Relaxed structures: CsLaNb2O7

A uniaxial stress strained CsLaNb2O7 along [100]. Positive strain is tensile. The atoms and the rest of the lattice relaxed, so that the only stress is the imposed one.

CsLaNb2O7 (P4/mmm), unstable to distortion according to a learned potential, relaxed in PBE (VASP):
{"group": "P4/mmm", "cell": {"a": 3.926, "c": 11.494}, "sites": [["Cs", "1b", 0, 0, 0.5], ["La", "1a", 0, 0, 0], ["Nb", "2h", 0.5, 0.5, 0.1975], ["O", "1c", 0.5, 0.5, 0], ["O", "2h", 0.5, 0.5, 0.3528], ["O", "4i", 0, 0.5, 0.1614]]}

CsLaNb2O7 (P4/mmm), -2% uniaxial strain along [100], relaxed in PBE (VASP):
{"group": "Pmmm", "cell": {"a": 3.847, "b": 3.921, "c": 11.62}, "sites": [["Cs", "1c", 0, 0, 0.5], ["La", "1a", 0, 0, 0], ["Nb", "2t", 0.5, 0.5, 0.1995], ["O", "1f", 0.5, 0.5, 0], ["O", "2r", 0, 0.5, 0.1606], ["O", "2s", 0.5, 0, 0.1627], ["O", "2t", 0.5, 0.5, 0.3532]]}

CsLaNb2O7 (P4/mmm), -1% uniaxial strain along [100], relaxed in PBE (VASP):
{"group": "Pmmm", "cell": {"a": 3.887, "b": 3.924, "c": 11.556}, "sites": [["Cs", "1c", 0, 0, 0.5], ["La", "1a", 0, 0, 0], ["Nb", "2t", 0.5, 0.5, 0.1984], ["O", "1f", 0.5, 0.5, 0], ["O", "2r", 0, 0.5, 0.1611], ["O", "2s", 0.5, 0, 0.162], ["O", "2t", 0.5, 0.5, 0.353]]}

CsLaNb2O7 (P4/mmm), +1% uniaxial strain along [100], relaxed in PBE (VASP):
{"group": "Pmmm", "cell": {"a": 3.927, "b": 3.965, "c": 11.436}, "sites": [["Cs", "1c", 0, 0, 0.5], ["La", "1a", 0, 0, 0], ["Nb", "2t", 0.5, 0.5, 0.1967], ["O", "1f", 0.5, 0.5, 0], ["O", "2r", 0, 0.5, 0.161], ["O", "2s", 0.5, 0, 0.1616], ["O", "2t", 0.5, 0.5, 0.3528]]}

CsLaNb2O7 (P4/mmm), +2% uniaxial strain along [100], relaxed in PBE (VASP):
{"group": "Pmmm", "cell": {"a": 3.928, "b": 4.004, "c": 11.384}, "sites": [["Cs", "1c", 0, 0, 0.5], ["La", "1a", 0, 0, 0], ["Nb", "2t", 0.5, 0.5, 0.1959], ["O", "1f", 0.5, 0.5, 0], ["O", "2r", 0, 0.5, 0.1607], ["O", "2s", 0.5, 0, 0.1617], ["O", "2t", 0.5, 0.5, 0.3527]]}

CsLaNb2O7 (P4/mmm), +2% uniaxial strain along [100], other dimensions held, relaxed in PBE (VASP):
{"group": "Pmmm", "cell": {"a": 3.926, "b": 4.004, "c": 11.494}, "sites": [["Cs", "1c", 0, 0, 0.5], ["La", "1a", 0, 0, 0], ["Nb", "2t", 0.5, 0.5, 0.1948], ["O", "1f", 0.5, 0.5, 0], ["O", "2r", 0, 0.5, 0.1597], ["O", "2s", 0.5, 0, 0.1607], ["O", "2t", 0.5, 0.5, 0.3502]]}
